Computed properties of Rb4KNaLi2Te4 (I-42m)

Rb4KNaLi2Te4 was derived from Rb2NaLiTe2 (P-4m2) by replacing 50% of the Na by Ag in an ordered pattern, then replacing Ag by K.

How was it computed?
PBEsol: plane-wave DFT (GPAW), gave the structure
HSE06: hybrid DFT (VASP), relaxed for itself
PET-OMat-S: machine-learned potential, relaxed for itself
TASK: meta-GGA DFT (VASP), at the PBEsol geometry

Computing times, on virtual CPUs of a shared Intel Xeon server
Method | k-points | One run
PBEsol (GPAW) | 4×4×4 | 4.5 min on 2 CPUs
TASK (VASP) | 4×4×4 | not given
HSE06 (VASP) | 2×2×2 | not given
TPSSh (VASP) | 2×2×2 | not given
PET-OMat-S | n/a | under 1 s on 1 CPU
One run is the wall time to compute the 12-atom cell from scratch, at fixed geometry with those k-points, plus any analysis of its bands, orbitals and charges, which differs between methods. Semilocal runs correct the energies, forces and stresses of HSE06 (VASP) and TPSSh (VASP) for a coarse k-mesh, and a single run's time leaves them out.

Spin-orbit coupling is left out of the properties listed below, though the crystal holds Te. TASK is a meta-GGA for band gaps, whose exchange depends strongly on the kinetic energy density, with LDA correlation. The HSE06 k-mesh is coarse, which can put its gap about 0.05 eV off.

What does the calculation predict?
Property | PBEsol | HSE06 | PET-OMat-S | TASK
Band gap (eV) | 2.07 | 2.84 | n/a | 4.59
Formation energy (eV/atom) | −0.970 | −1.099 | −0.992 | n/a
Volume per atom (Å³) | 36.01 | 37.43 | 38.07 | n/a
Bulk modulus (GPa) | 17 | n/a | 15 | n/a
Harmonic-mean electron mass (m_e) | 0.231 | 0.249 | n/a | 0.344
Shear modulus (GPa) | 8 | n/a | 6 | n/a
Debye temperature from elasticity (K) | 147 | n/a | 131 | n/a
Highest TO phonon at Γ (cm⁻¹) | 239 | n/a | 222 | n/a

In PBEsol the gap is nearly direct; the valence edge is mainly Te p; the conduction edge is mainly Te s and Rb s.

What is known of its stability?
At 0 K, PBEsol finds no imaginary vibration at the zone centre.

Where are the atoms?
Tetragonal, I-42m (No. 121), with a = 7.238 Å, c = 16.494 Å
Li 4c (0, 1/2, 0)
K 2a (0, 0, 0)
Na 2b (0, 0, 1/2)
Rb 8i (0.250, 0.250, 0.1717)
Te 8i (0.239, 0.239, 0.3934)